Na2LiF3 (Immm)

This crystal was built from LiF (Fm-3m) by replacing 66.7% of the Li by Na in an ordered pattern.

How was it computed?
PBEsol: plane-wave DFT (VASP), gave the structure
HSE06@PBE: hybrid DFT (GPAW), at the PBEsol geometry
PET-MAD-S 1.6+D3(BJ): machine-learned potential, relaxed for itself
r2SCAN: meta-GGA DFT (Quantum ESPRESSO), at the PBEsol geometry

Computing times, on virtual CPUs of a shared server
Method | k-points | One run
PBEsol (VASP) | 9×9×9 | not given
r2SCAN (Quantum ESPRESSO) | 9×9×9 | 3.6 min on 6 CPUs
HSE06@PBE (GPAW) | 5×5×5 | not given
PET-MAD-S 1.6+D3(BJ) | n/a | under 1 s on 1 CPU
One run is the wall time to compute the 6-atom cell from scratch, at fixed geometry with those k-points, plus any analysis of its bands, orbitals and charges, which differs between methods.

Where are the atoms?
The crystal is orthorhombic (Immm). Its primitive cell in POSCAR format:
Na2LiF3
1.0
0 2.196 2.196
4.5101 0 0
2.2551 4.4325 -2.2364
Na Li F
2 1 3
Direct
0.9993 0.9993 0.0015
0.3341 0.3341 0.3319
0.6667 0.6667 0.6667
0.0167 0.5167 0.9666
0.3167 0.8167 0.3667
0.6667 0.1667 0.6667

Na has 6 F at 2.21 to 2.32 Å; Li has 6 F at 2.10 to 2.26 Å.

What is known of its stability?
At 0 K, PBEsol finds it unstable, with imaginary vibration at the zone centre (down to 143i cm⁻¹).

What does the calculation predict?
Property | Method and value
Band gap (eV) | PBEsol gives 6.63, HSE06@PBE gives 8.98, r2SCAN gives 7.69
Formation energy (eV/atom) | PBEsol gives −2.760, PET-MAD-S 1.6+D3(BJ) gives −3.047
Volume per atom (Å³) | PBEsol gives 11.01, PET-MAD-S 1.6+D3(BJ) gives 10.65
Bulk modulus (GPa) | PBEsol gives 55, PET-MAD-S 1.6+D3(BJ) gives 60
Harmonic-mean electron mass (m_e) | PBEsol gives 0.618
Long-wavelength refractive index | PBEsol gives 1.39

In PBEsol the gap is direct in this ordered cell; the valence edge is mainly F p; the conduction edge is mainly Na s and F s.